Relaxed structures: InAl4PAs4

In InAl4PAs4, every P atom was replaced by N or Sb. Each began in the structure of InAl4PAs4, and the atoms and the lattice relaxed within its symmetry.

InAl4PAs4 (R3m), relaxed in vdW-DF3-opt1 (Quantum ESPRESSO):
{"group": "R3m", "cell": {"a": 4.048, "c": 49.704}, "sites": [["Al", "3a", 0, 0, 0.2007], ["Al", "3a", 0, 0, 0.4024], ["Al", "3a", 0, 0, 0.5963], ["Al", "3a", 0, 0, 0.8015], ["As", "3a", 0, 0, 0.1512], ["As", "3a", 0, 0, 0.3532], ["As", "3a", 0, 0, 0.7519], ["As", "3a", 0, 0, 0.9457], ["In", "3a", 0, 0, 0.9986], ["P", "3a", 0, 0, 0.5484]]}

InAl4PAs4 (R3m), relaxed in MS2 (VASP):
{"group": "R3m", "cell": {"a": 4.038, "c": 49.62}, "sites": [["Al", "3a", 0, 0, 0.1985], ["Al", "3a", 0, 0, 0.4037], ["Al", "3a", 0, 0, 0.5976], ["Al", "3a", 0, 0, 0.7993], ["As", "3a", 0, 0, 0.0543], ["As", "3a", 0, 0, 0.2481], ["As", "3a", 0, 0, 0.6468], ["As", "3a", 0, 0, 0.8488], ["In", "3a", 0, 0, 0.0014], ["P", "3a", 0, 0, 0.4515]]}

InAl4NAs4 (R3m), unstable to distortion according to a learned potential, relaxed in r2SCAN (our DFT code):
{"group": "R3m", "cell": {"a": 3.91, "c": 48.141}, "sites": [["Al", "3a", 0, 0, 0.2066], ["Al", "3a", 0, 0, 0.4026], ["Al", "3a", 0, 0, 0.5886], ["Al", "3a", 0, 0, 0.8049], ["As", "3a", 0, 0, 0.1561], ["As", "3a", 0, 0, 0.3521], ["As", "3a", 0, 0, 0.754], ["As", "3a", 0, 0, 0.9407], ["In", "3a", 0, 0, 0.9947], ["N", "3a", 0, 0, 0.5497]]}

InAl4NAs4 (R3m), unstable to distortion according to a learned potential, relaxed in PBEsol (our DFT code):
{"group": "R3m", "cell": {"a": 3.898, "c": 48.194}, "sites": [["Al", "3a", 0, 0, 0.207], ["Al", "3a", 0, 0, 0.4026], ["Al", "3a", 0, 0, 0.5883], ["Al", "3a", 0, 0, 0.805], ["As", "3a", 0, 0, 0.1564], ["As", "3a", 0, 0, 0.3521], ["As", "3a", 0, 0, 0.7541], ["As", "3a", 0, 0, 0.9407], ["In", "3a", 0, 0, 0.9944], ["N", "3a", 0, 0, 0.5494]]}

InAl4NAs4 (R3m), unstable to distortion according to a learned potential, relaxed in vdW-DF3-opt1 (Quantum ESPRESSO):
{"group": "R3m", "cell": {"a": 3.911, "c": 48.358}, "sites": [["Al", "3a", 0, 0, 0.2068], ["Al", "3a", 0, 0, 0.4027], ["Al", "3a", 0, 0, 0.5884], ["Al", "3a", 0, 0, 0.805], ["As", "3a", 0, 0, 0.1562], ["As", "3a", 0, 0, 0.3522], ["As", "3a", 0, 0, 0.7541], ["As", "3a", 0, 0, 0.9406], ["In", "3a", 0, 0, 0.9944], ["N", "3a", 0, 0, 0.5495]]}

InAl4NAs4 (R3m), unstable to distortion according to a learned potential, relaxed in MS2 (VASP):
{"group": "R3m", "cell": {"a": 3.907, "c": 48.105}, "sites": [["Al", "3a", 0, 0, 0.2069], ["Al", "3a", 0, 0, 0.4026], ["Al", "3a", 0, 0, 0.5884], ["Al", "3a", 0, 0, 0.805], ["As", "3a", 0, 0, 0.1563], ["As", "3a", 0, 0, 0.352], ["As", "3a", 0, 0, 0.754], ["As", "3a", 0, 0, 0.9405], ["In", "3a", 0, 0, 0.9946], ["N", "3a", 0, 0, 0.5496]]}

InAl4SbAs4 (R3m), relaxed in r2SCAN (our DFT code):
{"group": "R3m", "cell": {"a": 4.144, "c": 50.872}, "sites": [["Al", "3a", 0, 0, 0.1957], ["Al", "3a", 0, 0, 0.4022], ["Al", "3a", 0, 0, 0.6013], ["Al", "3a", 0, 0, 0.799], ["As", "3a", 0, 0, 0.1473], ["As", "3a", 0, 0, 0.3542], ["As", "3a", 0, 0, 0.7505], ["As", "3a", 0, 0, 0.9494], ["In", "3a", 0, 0, 0.0014], ["Sb", "3a", 0, 0, 0.549]]}

InAl4SbAs4 (R3m), relaxed in PBEsol (our DFT code):
{"group": "R3m", "cell": {"a": 4.137, "c": 50.75}, "sites": [["Al", "3a", 0, 0, 0.201], ["Al", "3a", 0, 0, 0.3986], ["Al", "3a", 0, 0, 0.5978], ["Al", "3a", 0, 0, 0.8043], ["As", "3a", 0, 0, 0.0505], ["As", "3a", 0, 0, 0.2495], ["As", "3a", 0, 0, 0.6459], ["As", "3a", 0, 0, 0.8527], ["In", "3a", 0, 0, 0.9986], ["Sb", "3a", 0, 0, 0.4509]]}

InAl4SbAs4 (R3m), relaxed in vdW-DF3-opt1 (Quantum ESPRESSO):
{"group": "R3m", "cell": {"a": 4.148, "c": 50.89}, "sites": [["Al", "3a", 0, 0, 0.2009], ["Al", "3a", 0, 0, 0.3988], ["Al", "3a", 0, 0, 0.5977], ["Al", "3a", 0, 0, 0.8042], ["As", "3a", 0, 0, 0.0507], ["As", "3a", 0, 0, 0.2495], ["As", "3a", 0, 0, 0.6459], ["As", "3a", 0, 0, 0.8526], ["In", "3a", 0, 0, 0.9987], ["Sb", "3a", 0, 0, 0.451]]}

InAl4SbAs4 (R3m), relaxed in MS2 (VASP):
{"group": "R3m", "cell": {"a": 4.14, "c": 50.867}, "sites": [["Al", "3a", 0, 0, 0.1957], ["Al", "3a", 0, 0, 0.4022], ["Al", "3a", 0, 0, 0.6014], ["Al", "3a", 0, 0, 0.7989], ["As", "3a", 0, 0, 0.1473], ["As", "3a", 0, 0, 0.3541], ["As", "3a", 0, 0, 0.7505], ["As", "3a", 0, 0, 0.9495], ["In", "3a", 0, 0, 0.0014], ["Sb", "3a", 0, 0, 0.549]]}
